Relaxed structures: SnSSe

The amount of As in SnSSe was varied, by putting it in place of one Se atom in cells of 30 and 12 atoms. In each cell the atoms and the lattice relaxed.

SnSSe (I212121), relaxed in HSE06:
{"group": "I2_12_12_1", "cell": {"a": 6.049, "b": 6.271, "c": 10.053}, "sites": [["S", "4b", 0.25, 0.4747, 0], ["Se", "4a", 0.2469, 0, 0.25], ["Sn", "4c", 0, 0.25, 0.8762]]}

As substituting for Se in SnSSe (I212121), 10% As, spin-polarized, relaxed in HSE06:
30
Lattice="0.0627 -0.0023 10.1644 3.0837 8.9771 -5.0683 -9.3752 2.9926 -5.13" pbc="T T T"
Se -7.812 5.932 -5.16
Se -4.715 9.023 -5.108
Se 1.525 8.993 -5.091
Sn -6.302 7.492 -3.858
Sn -0.036 7.489 -3.796
S -7.642 2.995 -2.576
S -4.86 6.038 -2.571
S 1.402 5.995 -2.557
S -1.427 8.996 -2.521
Sn -6.229 4.486 -1.322
Sn 0.004 4.476 -1.3
Sn -6.227 10.41 -1.308
Se -4.652 2.979 -0.031
Se -7.792 6.014 -0.042
Se -1.531 6.03 -0.015
As -4.667 8.736 -0.027
Se 1.557 8.946 -0.007
Sn -3.106 4.51 1.261
Sn -3.122 10.419 1.262
S -7.931 2.98 2.501
S -1.685 3.016 2.513
S -4.485 6.044 2.519
S 1.671 6.031 2.487
S -1.647 9.033 2.602
Sn -3.077 1.518 3.791
Sn -3.051 7.501 3.813
Se -4.645 3.018 5.085
Se -1.55 5.943 5.125
Sn 0.033 1.474 6.369
S -1.369 2.994 7.616

As substituting for Se in SnSSe (I212121), 10% As, spin-polarized, relaxed in PBEsol (doubtful: it relaxed to a cell whose proportions differ from the given one's by over 8%):
30
Lattice="0.0521 -0.0051 10.5765 2.859 8.3684 -5.2777 -8.6787 2.7903 -5.3342" pbc="T T T"
Se -7.221 5.344 -5.37
Se 1.437 8.527 -5.299
Se -4.372 8.594 -5.315
Sn -5.856 6.998 -4.006
Sn -0.047 6.988 -3.944
S -7.25 2.809 -2.74
S -1.494 2.814 -2.669
S 1.483 5.611 -2.662
S -4.332 5.71 -2.613
S -1.499 8.422 -2.624
Sn -5.764 4.154 -1.401
Sn 0.018 4.174 -1.363
Sn -5.745 9.625 -1.337
Se -4.27 2.583 -0.068
Se -7.197 5.752 -0.033
Se -1.418 5.806 -0.024
As -4.321 7.83 -0.035
Se 1.447 8.156 -0.01
Sn -2.887 4.209 1.309
Sn -2.925 9.635 1.283
S -1.386 2.855 2.635
S -4.334 5.711 2.559
S 1.348 5.658 2.562
S -7.169 2.773 2.663
S -1.345 8.46 2.731
Sn -2.839 1.431 3.952
Sn -2.817 7.003 3.963
Se -4.324 2.967 5.314
Se -1.472 5.356 5.351
Sn 0.037 1.348 6.658

As substituting for Se in SnSSe (I212121), 10% As, spin-polarized, relaxed in r2SCAN:
30
Lattice="0.0666 0.0003 10.348 2.9881 8.7715 -5.1559 -9.0957 2.923 -5.2273" pbc="T T T"
Se -7.577 5.73 -5.252
Se 1.483 8.85 -5.177
Se -4.575 8.883 -5.201
Sn -6.119 7.326 -3.92
Sn -0.042 7.324 -3.857
S -7.486 2.926 -2.637
S -4.642 5.907 -2.618
S 1.437 5.87 -2.603
S -1.463 8.807 -2.562
Sn -6.042 4.377 -1.359
Sn 0.01 4.375 -1.331
Sn -6.033 10.156 -1.328
Se -4.51 2.841 -0.036
Se -7.561 5.935 -0.048
Se -1.484 5.959 -0.019
As -4.525 8.445 -0.029
Se 1.506 8.674 -0.003
Sn -3.015 4.409 1.287
Sn -3.035 10.165 1.28
S 1.541 5.899 2.541
S -7.618 2.91 2.551
S -1.558 2.956 2.56
S -4.423 5.913 2.563
S -1.516 8.83 2.643
Sn -2.98 1.491 3.859
Sn -2.953 7.335 3.874
Se -4.508 3.018 5.18
Se -1.501 5.746 5.215
Sn 0.035 1.434 6.494
S -1.393 2.933 7.753

As substituting for Se in SnSSe (I212121), 25% As, spin-polarized, relaxed in HSE06:
12
Lattice="2.99 2.9279 -5.1433 -3.1369 -2.9291 -5.2251 -6.1358 5.8684 -0.0787" pbc="T T T"
Sn -3.273 4.358 -9.139
S -4.64 5.926 -7.909
S -1.74 3.068 -7.752
Sn -3.135 7.246 -6.552
Sn -3.094 1.52 -6.499
Se -1.624 -0.043 -5.158
Se -4.702 3.009 -5.244
Se 1.486 2.974 -5.183
As -1.638 5.565 -5.204
Sn -0.056 1.469 -3.863
S -4.753 5.885 -2.667
S -1.41 3.012 -2.575

As substituting for Se in SnSSe (I212121), 25% As, spin-polarized, relaxed in PBEsol (doubtful: it relaxed to a cell whose proportions differ from the given one's by over 8%):
12
Lattice="2.7175 2.5785 -5.3529 -2.8836 -2.7057 -5.526 -5.7207 5.4077 -0.0322" pbc="T T T"
Sn -3.143 3.81 -9.516
S -4.493 5.441 -8.3
S -1.449 2.953 -7.959
Sn -2.815 1.342 -6.769
Se -4.559 2.85 -5.687
Se 1.266 2.815 -5.641
Se -1.668 -0.304 -5.203
As -1.774 4.7 -5.174
Sn 0.019 1.257 -4.074
S -1.371 2.782 -2.758
S -4.136 5.41 -2.764
Sn -5.597 3.911 -1.45

As substituting for Se in SnSSe (I212121), 25% As, spin-polarized, relaxed in r2SCAN:
12
Lattice="2.8781 2.855 -5.2442 -3.0405 -2.8544 -5.3387 -5.9309 5.7244 -0.0934" pbc="T T T"
Sn -3.195 4.241 -9.329
S -4.576 5.791 -8.074
S -1.616 3.003 -7.926
Sn -3.028 7.054 -6.695
Sn -2.997 1.488 -6.647
Se -4.564 3.004 -5.364
Se -1.585 -0.11 -5.272
Se 1.426 2.963 -5.288
As -1.583 5.342 -5.323
Sn -0.071 1.431 -3.934
S -4.52 5.757 -2.728
S -1.453 2.951 -2.628
